Orthorhombic InB2P3 from first principles

This crystal was built from AlB2N3 (Fmm2; itself made from BN by substitution) by replacing Al by In, then replacing N by P.

How was it computed?
The geometry is from rev-vdW-DF2 (VASP, 520 eV cutoff) under symmetry constraints.

Computing times, on virtual CPUs of a shared server
Method | k-points | One run
rev-vdW-DF2 (VASP) | 9×9×9 | 3 min on 12 CPUs
r2SCAN (VASP) | 9×9×9 | 8.4 min on 2 CPUs
One run is the wall time to compute the 6-atom cell from scratch, at fixed geometry with those k-points, plus any analysis of its bands, orbitals and charges, which differs between methods.

A machine-learned potential finds that this structure, once disturbed, distorts and gains at least 360 meV per atom. The density of states is a broadened average over interpolated bands, and can be 20% or more from the value at the Fermi level itself. In a related crystal, the density of states at E_F still moved on a denser k-mesh. The formation energy's elemental references include orthorhombic P.

Where are the atoms?
data_InB2P3
_symmetry_space_group_name_H-M 'Fmm2'
_symmetry_Int_Tables_number 42
_cell_length_a 6.911
_cell_length_b 10.663
_cell_length_c 6.1
_cell_angle_alpha 90
_cell_angle_beta 90
_cell_angle_gamma 90
loop_
_atom_site_label
_atom_site_fract_x
_atom_site_fract_y
_atom_site_fract_z
B1 0 0.1671 0.1683
P1 0 0.1973 0.4695
P2 0 0 0.0611
In1 0 0 0.6631

What does the calculation predict?
Formation energy (eV/atom): rev-vdW-DF2 gives 0.199
Volume per atom (Å³): rev-vdW-DF2 gives 18.73
Density of states at E_F (states/eV per atom): rev-vdW-DF2 gives 0.08

It has no band gap in rev-vdW-DF2, and the states at the Fermi level are mainly P p and B p.

What is known of its stability?
In rev-vdW-DF2 it is unstable against its elements.